Relaxed structures: Hf2ZrAgN

In Hf2ZrAgN, one N atom in 6 was replaced by C, P or As. All runs used one cell of 30 atoms, in which the atoms and the lattice relaxed.

Hf2ZrAgN (P2/m), relaxed in r2SCAN:
{"group": "P2/m", "cell": {"a": 4.404, "b": 4.405, "c": 4.466, "beta": 90.07}, "sites": [["Ag", "1e", 0.5, 0.5, 0], ["Hf", "1f", 0, 0.5, 0.5], ["Hf", "1g", 0.5, 0, 0.5], ["N", "1c", 0, 0, 0.5], ["Zr", "1a", 0, 0, 0]]}

Hf2ZrAgN (P2/m), relaxed in PBEsol:
{"group": "P2/m", "cell": {"a": 4.375, "b": 4.376, "c": 4.428, "beta": 90.12}, "sites": [["Ag", "1e", 0.5, 0.5, 0], ["Hf", "1f", 0, 0.5, 0.5], ["Hf", "1g", 0.5, 0, 0.5], ["N", "1c", 0, 0, 0.5], ["Zr", "1a", 0, 0, 0]]}

Hf2ZrAgN (P2/m), relaxed in HSE06:
{"group": "P2/m", "cell": {"a": 4.411, "b": 4.413, "c": 4.453, "beta": 90.02}, "sites": [["Ag", "1e", 0.5, 0.5, 0], ["Hf", "1f", 0, 0.5, 0.5], ["Hf", "1g", 0.5, 0, 0.5], ["N", "1c", 0, 0, 0.5], ["Zr", "1a", 0, 0, 0]]}

C substituting for N in Hf2ZrAgN (P2/m), 1 in 6, relaxed in r2SCAN:
{"group": "C2/m", "cell": {"a": 12.573, "b": 8.832, "c": 9.979, "beta": 109.15}, "sites": [["Ag", "4e", 0.25, 0.25, 0], ["Ag", "8j", 0.0836, 0.2495, 0.3342], ["C", "2b", 0, 0.5, 0], ["Hf", "2c", 0, 0, 0.5], ["Hf", "2d", 0, 0.5, 0.5], ["Hf", "4g", 0, 0.2497, 0], ["Hf", "4i", 0.1667, 0, 0.1668], ["Hf", "4i", 0.1673, 0.5, 0.167], ["Hf", "8j", 0.1666, 0.2501, 0.6666], ["N", "2a", 0, 0, 0], ["N", "4i", 0.1658, 0, 0.6661], ["N", "4i", 0.1671, 0.5, 0.6659], ["Zr", "4i", 0.0831, 0, 0.8332], ["Zr", "4i", 0.0832, 0.5, 0.8328], ["Zr", "4i", 0.25, 0, 0.5004]]}

C substituting for N in Hf2ZrAgN (P2/m), 1 in 6, relaxed in PBEsol:
{"group": "C2/m", "cell": {"a": 12.473, "b": 8.773, "c": 9.904, "beta": 109.04}, "sites": [["Ag", "4e", 0.25, 0.25, 0], ["Ag", "8j", 0.0836, 0.2495, 0.3341], ["C", "2b", 0, 0.5, 0], ["Hf", "2c", 0, 0, 0.5], ["Hf", "2d", 0, 0.5, 0.5], ["Hf", "4g", 0, 0.2495, 0], ["Hf", "4i", 0.1667, 0, 0.1667], ["Hf", "4i", 0.1674, 0.5, 0.1671], ["Hf", "8j", 0.1666, 0.2501, 0.6666], ["N", "2a", 0, 0, 0], ["N", "4i", 0.1658, 0, 0.6661], ["N", "4i", 0.1671, 0.5, 0.6659], ["Zr", "4i", 0.0831, 0, 0.8332], ["Zr", "4i", 0.0833, 0.5, 0.8326], ["Zr", "4i", 0.25, 0, 0.5004]]}

C substituting for N in Hf2ZrAgN (P2/m), 1 in 6, relaxed in HSE06:
{"group": "C2/m", "cell": {"a": 12.566, "b": 8.848, "c": 9.964, "beta": 108.92}, "sites": [["Ag", "4e", 0.25, 0.25, 0], ["Ag", "8j", 0.0836, 0.2495, 0.3342], ["C", "2b", 0, 0.5, 0], ["Hf", "2c", 0, 0, 0.5], ["Hf", "2d", 0, 0.5, 0.5], ["Hf", "4g", 0, 0.2497, 0], ["Hf", "4i", 0.1667, 0, 0.1668], ["Hf", "4i", 0.1672, 0.5, 0.167], ["Hf", "8j", 0.1666, 0.2501, 0.6666], ["N", "2a", 0, 0, 0], ["N", "4i", 0.1658, 0, 0.6661], ["N", "4i", 0.1671, 0.5, 0.6659], ["Zr", "4i", 0.0831, 0, 0.8332], ["Zr", "4i", 0.0832, 0.5, 0.8328], ["Zr", "4i", 0.25, 0, 0.5004]]}

P substituting for N in Hf2ZrAgN (P2/m), 1 in 6, relaxed in r2SCAN:
30
Lattice="4.5163 4.4286 -4.4845 4.5165 -4.4353 -4.491 -4.5376 -0.0064 -8.9962" pbc="T T T"
P 4.484 -0.005 -15.713
Ag 2.225 -2.219 -13.473
Ag 2.225 2.212 -13.468
Zr 4.514 -0.318 -13.323
Hf -0.052 2.082 -11.595
N -0.033 -0.002 -11.225
Hf 2.245 0.013 -11.218
Hf 6.752 -0.002 -11.215
N 4.495 0.006 -11.148
Hf 4.517 -2.218 -10.958
Hf -0.015 -2.085 -10.856
Ag 2.261 -2.208 -8.969
Zr 0.017 0.289 -8.981
Ag 2.304 2.217 -8.958
Zr 4.477 0.21 -8.949
Hf 0.012 -2.221 -6.964
Hf 4.47 -2.214 -6.988
Hf -2.133 -0.013 -6.756
N 0.048 0.007 -6.757
Hf 2.236 0.002 -6.728
N 4.423 -0.004 -6.697
Hf 6.605 0.016 -6.698
Hf 4.46 2.224 -6.491
Zr 4.472 -4.115 -4.622
Ag 2.167 -2.215 -4.495
Zr 4.453 -0.286 -4.474
Zr -0.003 -0.207 -4.506
Ag 2.211 2.21 -4.486
N -0.023 -0.003 -2.307
Hf 2.226 -0.01 -2.236

P substituting for N in Hf2ZrAgN (P2/m), 1 in 6, relaxed in PBEsol:
30
Lattice="4.5115 4.3826 -4.4297 4.5115 -4.3877 -4.4348 -4.5373 -0.0051 -8.8898" pbc="T T T"
P 4.475 -0.003 -15.523
Ag 2.219 -2.194 -13.312
Ag 2.218 2.191 -13.306
Zr 4.511 -0.375 -13.153
Hf -0.052 2.055 -11.522
N -0.037 0 -11.09
Hf 2.241 0.01 -11.086
Hf 6.743 0.001 -11.077
N 4.489 0.01 -11.012
Hf 4.513 -2.194 -10.766
Hf -0.022 -2.056 -10.658
Ag 2.26 -2.186 -8.863
Zr 0.021 0.346 -8.873
Ag 2.304 2.199 -8.857
Zr 4.467 0.266 -8.839
Hf 4.464 -2.189 -6.96
Hf 0.007 -2.197 -6.936
Hf -2.132 -0.005 -6.683
N 0.044 0.009 -6.677
Hf 2.232 0.001 -6.645
N 4.419 -0.004 -6.614
Hf 6.595 0.013 -6.61
Hf 4.455 2.202 -6.355
Zr 4.465 -4.007 -4.573
Zr -0.004 -0.261 -4.453
Ag 2.159 -2.194 -4.434
Zr 4.443 -0.342 -4.418
Ag 2.205 2.191 -4.428
N -0.026 -0.004 -2.279
Hf 2.223 -0.007 -2.206

P substituting for N in Hf2ZrAgN (P2/m), 1 in 6, relaxed in HSE06:
30
Lattice="4.4741 4.4789 -4.5117 4.4749 -4.4804 -4.5124 -4.475 -0.0004 -9.0244" pbc="T T T"
P 4.458 0.004 -15.782
Ag 2.224 -2.235 -13.525
Ag 2.221 2.245 -13.524
Zr 4.461 -0.046 -13.383
N -0.016 0.005 -11.269
Hf 6.696 0.007 -11.268
Hf 0.023 2.119 -11.329
Hf 4.509 -2.23 -11.202
Hf -0.054 -2.108 -11.209
Hf 2.233 -0.023 -11.243
N 4.462 0.007 -11.188
Ag 2.222 -2.235 -9.008
Zr 4.431 0.039 -8.991
Zr 0.016 0.052 -9.009
Ag 2.238 2.248 -9.009
Hf 0.002 -2.239 -6.767
Hf 4.412 -2.239 -6.825
Hf -2.102 0.036 -6.756
N 0.055 0.006 -6.77
Hf 2.222 0.003 -6.755
Hf 6.545 -0.022 -6.759
N 4.389 0.006 -6.743
Hf 4.44 2.251 -6.747
Zr 4.46 -4.42 -4.643
Ag 2.204 -2.235 -4.505
Zr 0.008 -0.027 -4.522
Zr 4.43 -0.043 -4.506
Ag 2.221 2.247 -4.507
N -0.018 0.005 -2.325
Hf 2.21 0.032 -2.272

As substituting for N in Hf2ZrAgN (P2/m), 1 in 6, relaxed in r2SCAN:
{"group": "C2/m", "cell": {"a": 12.753, "b": 8.994, "c": 10.141, "beta": 109.06}, "sites": [["Ag", "4e", 0.25, 0.25, 0], ["Ag", "8j", 0.0842, 0.2502, 0.3342], ["As", "2b", 0, 0.5, 0], ["Hf", "2c", 0, 0, 0.5], ["Hf", "2d", 0, 0.5, 0.5], ["Hf", "4g", 0, 0.2304, 0], ["Hf", "4i", 0.1668, 0, 0.1707], ["Hf", "4i", 0.1827, 0.5, 0.1824], ["Hf", "8j", 0.1645, 0.2507, 0.6605], ["N", "2a", 0, 0, 0], ["N", "4i", 0.1587, 0, 0.6608], ["N", "4i", 0.1705, 0.5, 0.6578], ["Zr", "4i", 0.0802, 0, 0.8296], ["Zr", "4i", 0.09, 0.5, 0.8172], ["Zr", "4i", 0.2467, 0, 0.5]]}

As substituting for N in Hf2ZrAgN (P2/m), 1 in 6, relaxed in PBEsol:
{"group": "C2/m", "cell": {"a": 12.655, "b": 8.934, "c": 10.058, "beta": 108.95}, "sites": [["Ag", "4e", 0.25, 0.25, 0], ["Ag", "8j", 0.084, 0.2507, 0.3336], ["As", "2b", 0, 0.5, 0], ["Hf", "2c", 0, 0, 0.5], ["Hf", "2d", 0, 0.5, 0.5], ["Hf", "4g", 0, 0.2304, 0], ["Hf", "4i", 0.1667, 0, 0.1708], ["Hf", "4i", 0.1827, 0.5, 0.1825], ["Hf", "8j", 0.1644, 0.2507, 0.66], ["N", "2a", 0, 0, 0], ["N", "4i", 0.1589, 0, 0.661], ["N", "4i", 0.1704, 0.5, 0.6577], ["Zr", "4i", 0.08, 0, 0.8293], ["Zr", "4i", 0.0905, 0.5, 0.8173], ["Zr", "4i", 0.2461, 0, 0.4997]]}

As substituting for N in Hf2ZrAgN (P2/m), 1 in 6, relaxed in HSE06:
{"group": "C2/m", "cell": {"a": 12.754, "b": 9.011, "c": 10.122, "beta": 108.84}, "sites": [["Ag", "4e", 0.25, 0.25, 0], ["Ag", "8j", 0.084, 0.2504, 0.3338], ["As", "2b", 0, 0.5, 0], ["Hf", "2c", 0, 0, 0.5], ["Hf", "2d", 0, 0.5, 0.5], ["Hf", "4g", 0, 0.2305, 0], ["Hf", "4i", 0.1667, 0, 0.1703], ["Hf", "4i", 0.1826, 0.5, 0.182], ["Hf", "8j", 0.1646, 0.2507, 0.6604], ["N", "2a", 0, 0, 0], ["N", "4i", 0.159, 0, 0.6609], ["N", "4i", 0.1705, 0.5, 0.6581], ["Zr", "4i", 0.0803, 0, 0.8297], ["Zr", "4i", 0.0902, 0.5, 0.8174], ["Zr", "4i", 0.2468, 0, 0.4998]]}
